Relaxed structures: Ag7Cu

One point defect at a time was put into Ag7Cu: Cu-on-Ag antisite (site 1 of 4); Ag vacancy (site 4 of 4). The perfect cell has 24 atoms. Its lattice was held, and the atoms relaxed.

Ag7Cu (P-1), relaxed in r2SCAN:
{"group": "P-1", "cell": {"a": 4.935, "b": 4.968, "c": 5.771, "alpha": 72.7, "beta": 89.85, "gamma": 79.9}, "sites": [["Ag", "1b", 0, 0, 0.5], ["Ag", "2i", 0.2435, 0.502, 0.8769], ["Ag", "2i", 0.2486, 0.51, 0.3687], ["Ag", "2i", 0.4967, 0.9995, 0.7554], ["Cu", "1a", 0, 0, 0]]}

Ag7Cu (P-1), relaxed in PBEsol:
{"group": "P-1", "cell": {"a": 4.883, "b": 4.909, "c": 5.699, "alpha": 72.86, "beta": 89.93, "gamma": 79.87}, "sites": [["Ag", "1b", 0, 0, 0.5], ["Ag", "2i", 0.244, 0.5019, 0.8768], ["Ag", "2i", 0.2488, 0.5087, 0.3694], ["Ag", "2i", 0.4974, 0.9995, 0.755], ["Cu", "1a", 0, 0, 0]]}

A neutral Cu-on-Ag antisite (site 1 of 4) in Ag7Cu (P-1), 24-atom cell, relaxed in r2SCAN:
{"group": "P-1", "cell": {"a": 7.538, "b": 7.583, "c": 7.591, "alpha": 110.38, "beta": 98.31, "gamma": 94.74}, "sites": [["Ag", "2i", 0.035, 0.6681, 0.9542], ["Ag", "2i", 0.0837, 0.3287, 0.4161], ["Ag", "2i", 0.133, 0.0058, 0.8769], ["Ag", "2i", 0.1688, 0.6677, 0.3328], ["Ag", "2i", 0.2055, 0.3326, 0.792], ["Ag", "2i", 0.2538, 0.0064, 0.2465], ["Ag", "2i", 0.3023, 0.6748, 0.7169], ["Ag", "2i", 0.3705, 0.0017, 0.6232], ["Ag", "2i", 0.4208, 0.6684, 0.0807], ["Ag", "2i", 0.4599, 0.3397, 0.5446], ["Cu", "1b", 0, 0, 0.5], ["Cu", "1d", 0.5, 0, 0], ["Cu", "2i", 0.3362, 0.3284, 0.163]]}

A neutral Cu-on-Ag antisite (site 1 of 4) in Ag7Cu (P-1), 24-atom cell, relaxed in PBEsol:
{"group": "P-1", "cell": {"a": 7.455, "b": 7.5, "c": 7.508, "alpha": 110.57, "beta": 98.25, "gamma": 94.72}, "sites": [["Ag", "2i", 0.036, 0.668, 0.9547], ["Ag", "2i", 0.0838, 0.3295, 0.4161], ["Ag", "2i", 0.1323, 0.0054, 0.8769], ["Ag", "2i", 0.1687, 0.6678, 0.3328], ["Ag", "2i", 0.2058, 0.3326, 0.792], ["Ag", "2i", 0.2533, 0.0058, 0.2469], ["Ag", "2i", 0.3013, 0.6741, 0.7161], ["Ag", "2i", 0.3712, 0.0015, 0.6237], ["Ag", "2i", 0.4206, 0.6684, 0.0807], ["Ag", "2i", 0.4598, 0.3391, 0.5443], ["Cu", "1b", 0, 0, 0.5], ["Cu", "1d", 0.5, 0, 0], ["Cu", "2i", 0.3355, 0.3298, 0.1639]]}

A neutral Ag vacancy (site 4 of 4) in Ag7Cu (P-1), 24-atom cell, relaxed in r2SCAN:
23
Lattice="-0.8398 -5.1456 5.5068 2.4223 4.5619 5.4909 -5.8205 4.8735 0.0254" pbc="T T T"
Ag -3.357 1.118 2.062
Ag -0.81 -0.125 2.811
Ag 0.819 3.438 3.469
Ag -4.134 3.559 3.523
Ag -0.843 -2.654 4.15
Ag -1.656 2.182 4.182
Ag -2.614 6.994 4.187
Ag -4.182 0.97 4.835
Ag -0.073 5.778 4.819
Cu -1.736 -0.298 5.511
Cu -2.489 4.544 5.54
Cu -3.406 9.408 5.516
Ag -5.026 3.466 6.146
Ag -4.213 -1.5 6.191
Ag -0.008 3.329 6.176
Ag -1.681 -2.768 6.847
Ag -2.546 2.102 6.86
Ag -3.412 6.899 6.853
Ag -5.069 0.848 7.547
Ag -0.102 0.82 7.477
Ag -2.537 -0.433 8.249
Ag -3.404 4.412 8.285
Ag -0.872 3.176 8.976

A neutral Ag vacancy (site 4 of 4) in Ag7Cu (P-1), 24-atom cell, relaxed in PBEsol:
23
Lattice="-0.82 -5.094 5.4431 2.4005 4.5108 5.4278 -5.7535 4.8244 0.0141" pbc="T T T"
Ag -3.311 1.107 2.035
Ag -0.799 -0.125 2.772
Ag 0.81 3.403 3.424
Ag -4.087 3.516 3.468
Ag -0.826 -2.625 4.097
Ag -1.633 2.163 4.126
Ag -2.576 6.927 4.127
Ag -4.125 0.961 4.772
Ag -0.068 5.718 4.758
Cu -1.702 -0.294 5.442
Cu 2.393 4.487 5.43
Cu -2.457 4.497 5.467
Ag -4.149 -1.488 6.114
Ag -0.003 3.289 6.102
Ag -4.958 3.417 6.071
Ag -1.65 -2.744 6.766
Ag -2.508 2.073 6.779
Ag -3.362 6.826 6.767
Ag -0.084 0.808 7.393
Ag -4.994 0.836 7.457
Ag -2.493 -0.432 8.149
Ag -3.352 4.365 8.18
Ag -0.854 3.138 8.864
